Trigonal Al8P7As from first principles

The starting structure is that of AlP (F-43m), with 1/8 of the P replaced by As in one ordered arrangement.

We optimised the atoms and lattice with plane-wave PBE in VASP, keeping the symmetry. For comparison we relaxed it with the machine-learned potential PET-OMAD-S.

Computing times, on virtual CPUs of a shared server
Method | k-points | One run
PBE (VASP) | 8×8×8 | 3.1 min on 2 CPUs
PET-OMAD-S | n/a | under 1 s on 1 CPU
One run is the wall time to compute the 16-atom cell from scratch, at fixed geometry with those k-points, plus any analysis of its bands, orbitals and charges, which differs between methods.

The formation energy's elemental references include orthorhombic P.

Property | PBE | PET-OMAD-S
Band gap (eV) | 1.28 | n/a
Formation energy (eV/atom) | −0.609 | −0.549
Volume per atom (Å³) | 21.18 | 20.75
Bulk modulus (GPa) | n/a | 81
Harmonic-mean electron mass (m_e) | 0.332 | n/a
Harmonic-mean hole mass (m_e) | 0.41 | n/a

In PBE the gap is indirect; the valence edge is mainly As p; the conduction edge is mainly Al p and P s. mBJ in the program VASP has no result, as it failed a test of convergence.

At 0 K, PET-OMAD-S finds no imaginary vibration in a supercell of 64 atoms.

data_Al8P7As
_symmetry_space_group_name_H-M 'R3m'
_symmetry_Int_Tables_number 160
_cell_length_a 3.912
_cell_length_b 3.912
_cell_length_c 76.678
_cell_angle_alpha 90
_cell_angle_beta 90
_cell_angle_gamma 120
loop_
_atom_site_label
_atom_site_fract_x
_atom_site_fract_y
_atom_site_fract_z
Al1 0 0 0.9988
Al2 0 0 0.6242
Al3 0 0 0.2495
Al4 0 0 0.8748
Al5 0 0 0.5002
Al6 0 0 0.1255
Al7 0 0 0.7508
Al8 0 0 0.3761
P1 0 0 0.9678
P2 0 0 0.5931
P3 0 0 0.2184
P4 0 0 0.8437
P5 0 0 0.4691
P6 0 0 0.0944
P7 0 0 0.7197
As1 0 0 0.3439